Relaxed structures: PtSn

In PtSn, one Pt atom in 16 was replaced by Y or Lu. All runs used one cell of 32 atoms, in which the atoms and the lattice relaxed.

PtSn (P63/mmc), relaxed in HISS:
{"group": "P6_3/mmc", "cell": {"a": 4.105, "c": 5.46}, "sites": [["Pt", "2a", 0, 0, 0], ["Sn", "2d", "1/3", "2/3", 0.75]]}

Y substituting for Pt in PtSn (P63/mmc), 1 in 16, relaxed in r2SCAN:
{"group": "P-3m1", "cell": {"a": 8.328, "c": 11.134}, "sites": [["Pt", "1b", 0, 0, 0.5], ["Pt", "2c", 0, 0, 0.249], ["Pt", "3e", 0, 0.5, 0], ["Pt", "3f", 0, 0.5, 0.5], ["Pt", "6i", 0.0043, 0.5022, 0.7452], ["Sn", "2d", "1/3", "2/3", 0.3781], ["Sn", "2d", "1/3", "2/3", 0.8738], ["Sn", "6i", 0.1648, 0.3297, 0.6221], ["Sn", "6i", 0.178, 0.3561, 0.1405], ["Y", "1a", 0, 0, 0]]}

Y substituting for Pt in PtSn (P63/mmc), 1 in 16, relaxed in PBEsol:
{"group": "P-3m1", "cell": {"a": 8.298, "c": 11.05}, "sites": [["Pt", "1b", 0, 0, 0.5], ["Pt", "2c", 0, 0, 0.2489], ["Pt", "3e", 0, 0.5, 0], ["Pt", "3f", 0, 0.5, 0.5], ["Pt", "6i", 0.005, 0.5025, 0.7453], ["Sn", "2d", "1/3", "2/3", 0.378], ["Sn", "2d", "1/3", "2/3", 0.8745], ["Sn", "6i", 0.1649, 0.3297, 0.6221], ["Sn", "6i", 0.1775, 0.3551, 0.1399], ["Y", "1a", 0, 0, 0]]}

Y substituting for Pt in PtSn (P63/mmc), 1 in 16, relaxed in HSE06:
{"group": "P-3m1", "cell": {"a": 8.31, "c": 11.103}, "sites": [["Pt", "1b", 0, 0, 0.5], ["Pt", "2c", 0, 0, 0.2481], ["Pt", "3e", 0, 0.5, 0], ["Pt", "3f", 0, 0.5, 0.5], ["Pt", "6i", 0.0056, 0.5028, 0.7453], ["Sn", "2d", "1/3", "2/3", 0.3776], ["Sn", "2d", "1/3", "2/3", 0.874], ["Sn", "6i", 0.1645, 0.3291, 0.6218], ["Sn", "6i", 0.1786, 0.3571, 0.1414], ["Y", "1a", 0, 0, 0]]}

Y substituting for Pt in PtSn (P63/mmc), 1 in 16, relaxed in HISS:
{"group": "P-3m1", "cell": {"a": 8.273, "c": 11.076}, "sites": [["Pt", "1b", 0, 0, 0.5], ["Pt", "2c", 0, 0, 0.2481], ["Pt", "3e", 0, 0.5, 0], ["Pt", "3f", 0, 0.5, 0.5], ["Pt", "6i", 0.0061, 0.503, 0.7454], ["Sn", "2d", "1/3", "2/3", 0.3772], ["Sn", "2d", "1/3", "2/3", 0.8739], ["Sn", "6i", 0.1645, 0.329, 0.6215], ["Sn", "6i", 0.1789, 0.3577, 0.1419], ["Y", "1a", 0, 0, 0]]}

Lu substituting for Pt in PtSn (P63/mmc), 1 in 16, relaxed in r2SCAN:
{"group": "P-3m1", "cell": {"a": 8.321, "c": 11.098}, "sites": [["Lu", "1a", 0, 0, 0], ["Pt", "1b", 0, 0, 0.5], ["Pt", "2c", 0, 0, 0.2463], ["Pt", "3e", 0, 0.5, 0], ["Pt", "3f", 0, 0.5, 0.5], ["Pt", "6i", 0.0026, 0.5013, 0.7455], ["Sn", "2d", "1/3", "2/3", 0.3775], ["Sn", "2d", "1/3", "2/3", 0.8731], ["Sn", "6i", 0.1647, 0.3293, 0.6228], ["Sn", "6i", 0.1768, 0.3535, 0.1377]]}

Lu substituting for Pt in PtSn (P63/mmc), 1 in 16, relaxed in PBEsol:
{"group": "P-3m1", "cell": {"a": 8.289, "c": 11.026}, "sites": [["Lu", "1a", 0, 0, 0], ["Pt", "1b", 0, 0, 0.5], ["Pt", "2c", 0, 0, 0.2464], ["Pt", "3e", 0, 0.5, 0], ["Pt", "3f", 0, 0.5, 0.5], ["Pt", "6i", 0.0033, 0.5016, 0.7457], ["Sn", "2d", "1/3", "2/3", 0.3774], ["Sn", "2d", "1/3", "2/3", 0.8738], ["Sn", "6i", 0.1647, 0.3295, 0.6228], ["Sn", "6i", 0.1764, 0.3528, 0.1372]]}

Lu substituting for Pt in PtSn (P63/mmc), 1 in 16, relaxed in HSE06:
{"group": "P-3m1", "cell": {"a": 8.306, "c": 11.072}, "sites": [["Lu", "1a", 0, 0, 0], ["Pt", "1b", 0, 0, 0.5], ["Pt", "2c", 0, 0, 0.246], ["Pt", "3e", 0, 0.5, 0], ["Pt", "3f", 0, 0.5, 0.5], ["Pt", "6i", 0.0042, 0.5021, 0.7457], ["Sn", "2d", "1/3", "2/3", 0.3771], ["Sn", "2d", "1/3", "2/3", 0.8733], ["Sn", "6i", 0.1645, 0.3289, 0.6224], ["Sn", "6i", 0.1777, 0.3553, 0.1392]]}

Lu substituting for Pt in PtSn (P63/mmc), 1 in 16, relaxed in HISS:
{"group": "P-3m1", "cell": {"a": 8.269, "c": 11.042}, "sites": [["Lu", "1a", 0, 0, 0], ["Pt", "1b", 0, 0, 0.5], ["Pt", "2c", 0, 0, 0.246], ["Pt", "3e", 0, 0.5, 0], ["Pt", "3f", 0, 0.5, 0.5], ["Pt", "6i", 0.0046, 0.5023, 0.7457], ["Sn", "2d", "1/3", "2/3", 0.3766], ["Sn", "2d", "1/3", "2/3", 0.8732], ["Sn", "6i", 0.1644, 0.3289, 0.6223], ["Sn", "6i", 0.1779, 0.3558, 0.1397]]}
